Relaxed structures: Ti4Si2CN

One point defect at a time was put into Ti4Si2CN: N-on-C antisite; N vacancy; Ti vacancy (next to 3 N). The perfect cell has 32 atoms. Its lattice was held, and the atoms relaxed.

A neutral N-on-C antisite in Ti4Si2CN (P-3m1), 32-atom cell, relaxed in r2SCAN:
{"group": "P-3m1", "cell": {"a": 6.02, "c": 12.793}, "sites": [["C", "3e", 0, 0.5, 0], ["N", "1a", 0, 0, 0], ["N", "1b", 0, 0, 0.5], ["N", "3f", 0, 0.5, 0.5], ["Si", "2d", "1/3", "2/3", 0.7496], ["Si", "6i", 0.1656, 0.3312, 0.2507], ["Ti", "2d", "1/3", "2/3", 0.0935], ["Ti", "2d", "1/3", "2/3", 0.4079], ["Ti", "6i", 0.1661, 0.3322, 0.9079], ["Ti", "6i", 0.1667, 0.3335, 0.5913]]}

A neutral N-on-C antisite in Ti4Si2CN (P-3m1), 32-atom cell, relaxed in PBEsol:
{"group": "P-3m1", "cell": {"a": 5.972, "c": 12.746}, "sites": [["C", "3e", 0, 0.5, 0], ["N", "1a", 0, 0, 0], ["N", "1b", 0, 0, 0.5], ["N", "3f", 0, 0.5, 0.5], ["Si", "2d", "1/3", "2/3", 0.7497], ["Si", "6i", 0.1659, 0.3319, 0.2506], ["Ti", "2d", "1/3", "2/3", 0.0933], ["Ti", "2d", "1/3", "2/3", 0.4088], ["Ti", "6i", 0.166, 0.3319, 0.9081], ["Ti", "6i", 0.1667, 0.3334, 0.5906]]}

A neutral N-on-C antisite in Ti4Si2CN (P-3m1), 32-atom cell, relaxed in r2SCAN+D3(BJ):
{"group": "P-3m1", "cell": {"a": 5.984, "c": 12.734}, "sites": [["C", "3e", 0, 0.5, 0], ["N", "1a", 0, 0, 0], ["N", "1b", 0, 0, 0.5], ["N", "3f", 0, 0.5, 0.5], ["Si", "2d", "1/3", "2/3", 0.7497], ["Si", "6i", 0.1656, 0.3313, 0.2506], ["Ti", "2d", "1/3", "2/3", 0.0938], ["Ti", "2d", "1/3", "2/3", 0.4076], ["Ti", "6i", 0.1661, 0.3322, 0.9076], ["Ti", "6i", 0.1667, 0.3335, 0.5917]]}

A neutral N vacancy in Ti4Si2CN (P-3m1), 32-atom cell, relaxed in r2SCAN:
{"group": "P-3m1", "cell": {"a": 6.02, "c": 12.793}, "sites": [["C", "1a", 0, 0, 0], ["C", "3e", 0, 0.5, 0], ["N", "3f", 0, 0.5, 0.5], ["Si", "2d", "1/3", "2/3", 0.7493], ["Si", "6i", 0.1664, 0.3327, 0.2515], ["Ti", "2d", "1/3", "2/3", 0.0916], ["Ti", "2d", "1/3", "2/3", 0.4099], ["Ti", "6i", 0.1667, 0.3334, 0.9071], ["Ti", "6i", 0.1709, 0.3418, 0.5927]]}

A neutral N vacancy in Ti4Si2CN (P-3m1), 32-atom cell, relaxed in PBEsol:
{"group": "P-3m1", "cell": {"a": 5.972, "c": 12.746}, "sites": [["C", "1a", 0, 0, 0], ["C", "3e", 0, 0.5, 0], ["N", "3f", 0, 0.5, 0.5], ["Si", "2d", "1/3", "2/3", 0.7493], ["Si", "6i", 0.1662, 0.3325, 0.2515], ["Ti", "2d", "1/3", "2/3", 0.0916], ["Ti", "2d", "1/3", "2/3", 0.4104], ["Ti", "6i", 0.1667, 0.3334, 0.9073], ["Ti", "6i", 0.1708, 0.3416, 0.5924]]}

A neutral N vacancy in Ti4Si2CN (P-3m1), 32-atom cell, relaxed in r2SCAN+D3(BJ):
{"group": "P-3m1", "cell": {"a": 5.984, "c": 12.734}, "sites": [["C", "1a", 0, 0, 0], ["C", "3e", 0, 0.5, 0], ["N", "3f", 0, 0.5, 0.5], ["Si", "2d", "1/3", "2/3", 0.7493], ["Si", "6i", 0.1663, 0.3327, 0.2514], ["Ti", "2d", "1/3", "2/3", 0.092], ["Ti", "2d", "1/3", "2/3", 0.4095], ["Ti", "6i", 0.1667, 0.3334, 0.9068], ["Ti", "6i", 0.1705, 0.3409, 0.5929]]}

A neutral Ti vacancy (next to 3 N) in Ti4Si2CN (P-3m1), 32-atom cell, relaxed in r2SCAN:
{"group": "P3m1", "cell": {"a": 6.02, "c": 12.793}, "sites": [["C", "1a", 0, 0, 0.0007], ["C", "3d", 0.5009, 0.0019, 0.9998], ["N", "1a", 0, 0, 0.4958], ["N", "3d", 0.5062, 0.0124, 0.5017], ["Si", "1b", "1/3", "2/3", 0.7475], ["Si", "1c", "2/3", "1/3", 0.2545], ["Si", "3d", 0.1791, 0.3581, 0.254], ["Si", "3d", 0.3205, 0.1603, 0.7472], ["Ti", "1b", "1/3", "2/3", 0.0907], ["Ti", "1c", "2/3", "1/3", 0.5974], ["Ti", "1c", "2/3", "1/3", 0.9044], ["Ti", "3d", 0.1665, 0.3329, 0.9076], ["Ti", "3d", 0.1702, 0.3404, 0.5853], ["Ti", "3d", 0.3323, 0.1662, 0.0931], ["Ti", "3d", 0.3391, 0.1695, 0.4111]]}

A neutral Ti vacancy (next to 3 N) in Ti4Si2CN (P-3m1), 32-atom cell, relaxed in PBEsol:
{"group": "P3m1", "cell": {"a": 5.972, "c": 12.746}, "sites": [["C", "1c", "2/3", "1/3", 0.0004], ["C", "3d", 0.1675, 0.335, 0.9998], ["N", "1c", "2/3", "1/3", 0.4965], ["N", "3d", 0.1715, 0.3429, 0.5008], ["Si", "1a", 0, 0, 0.7476], ["Si", "1b", "1/3", "2/3", 0.2543], ["Si", "3d", 0.3118, 0.1559, 0.2542], ["Si", "3d", 0.5051, 0.0102, 0.7472], ["Ti", "1a", 0, 0, 0.0909], ["Ti", "1b", "1/3", "2/3", 0.5962], ["Ti", "1b", "1/3", "2/3", 0.9049], ["Ti", "3d", 0.0055, 0.5027, 0.4118], ["Ti", "3d", 0.3272, 0.1636, 0.5854], ["Ti", "3d", 0.3337, 0.1668, 0.9075], ["Ti", "3d", 0.5005, 0.0009, 0.093]]}

A neutral Ti vacancy (next to 3 N) in Ti4Si2CN (P-3m1), 32-atom cell, relaxed in r2SCAN+D3(BJ):
{"group": "P3m1", "cell": {"a": 5.984, "c": 12.734}, "sites": [["C", "1c", "2/3", "1/3", 0.0008], ["C", "3d", 0.1677, 0.3353, 0.9999], ["N", "1c", "2/3", "1/3", 0.4959], ["N", "3d", 0.1724, 0.3448, 0.5012], ["Si", "1a", 0, 0, 0.7475], ["Si", "1b", "1/3", "2/3", 0.2544], ["Si", "3d", 0.3079, 0.154, 0.2543], ["Si", "3d", 0.5061, 0.0123, 0.7472], ["Ti", "1a", 0, 0, 0.091], ["Ti", "1b", "1/3", "2/3", 0.5973], ["Ti", "1b", "1/3", "2/3", 0.9041], ["Ti", "3d", 0.0055, 0.5027, 0.4106], ["Ti", "3d", 0.3265, 0.1632, 0.5857], ["Ti", "3d", 0.3337, 0.1669, 0.9073], ["Ti", "3d", 0.5006, 0.0011, 0.0937]]}
